Relaxed structures: USbTe

Films of USbTe with (100) faces were cut to different thicknesses. Each has the bulk's composition, and bare surfaces. Indices refer to the conventional cell of the ordered crystal (P4/nmm). The in-plane lattice was held at the bulk's, and all atoms relaxed.

The (100) surface of USbTe (P4/nmm), 4.2 Å film, spin-polarized, relaxed in PBEsol:
6
Lattice="4.2468 0 0 0 8.8252 0 0 0 15.1237" pbc="T T F"
Te 0 4.099 5.691
Sb 2.123 8.331 6.674
U 2.123 2.626 7.267
U 0 6.199 7.857
Sb 0 0.494 8.45
Te 2.123 4.726 9.433

The (100) surface of USbTe (P4/nmm), 6.4 Å film, spin-polarized, relaxed in PBEsol:
9
Lattice="4.2468 0 0 0 8.8252 0 0 0 17.2475" pbc="T T F"
Sb 2.123 8.702 6.42
Te 0 3.31 6.507
U 0 6.392 6.717
Sb 0 0.041 8.624
U 2.123 2.486 8.624
Te 2.123 5.595 8.624
U 0 6.392 10.531
Te 0 3.31 10.74
Sb 2.123 8.702 10.827

The (100) surface of USbTe (P4/nmm), 8.5 Å film, spin-polarized, relaxed in PBEsol:
12
Lattice="4.2468 0 0 0 8.8252 0 0 0 19.3712" pbc="T T F"
Te 0 3.25 6.331
Sb 2.123 8.538 6.405
U 0 6.238 6.893
U 2.123 2.372 8.364
Sb 0 8.786 8.606
Te 2.123 5.56 8.893
Te 0 3.266 10.478
Sb 2.123 0.039 10.765
U 0 6.453 11.007
U 2.123 2.587 12.478
Sb 0 0.287 12.966
Te 2.123 5.575 13.04

The (100) surface of USbTe (P4/nmm), 10.6 Å film, spin-polarized, relaxed in PBEsol:
15
Lattice="4.2468 0 0 0 8.8252 0 0 0 21.4949" pbc="T T F"
Te 0 3.305 6.432
Sb 2.123 8.668 6.398
U 0 6.329 6.816
Sb 0 0.047 8.548
U 2.123 2.464 8.507
Te 2.123 5.585 8.773
Sb 2.123 0.079 10.747
Te 0 3.223 10.747
U 0 6.482 10.747
Te 2.123 5.585 12.722
Sb 0 0.047 12.947
U 2.123 2.464 12.987
U 0 6.329 14.679
Te 0 3.305 15.063
Sb 2.123 8.668 15.097
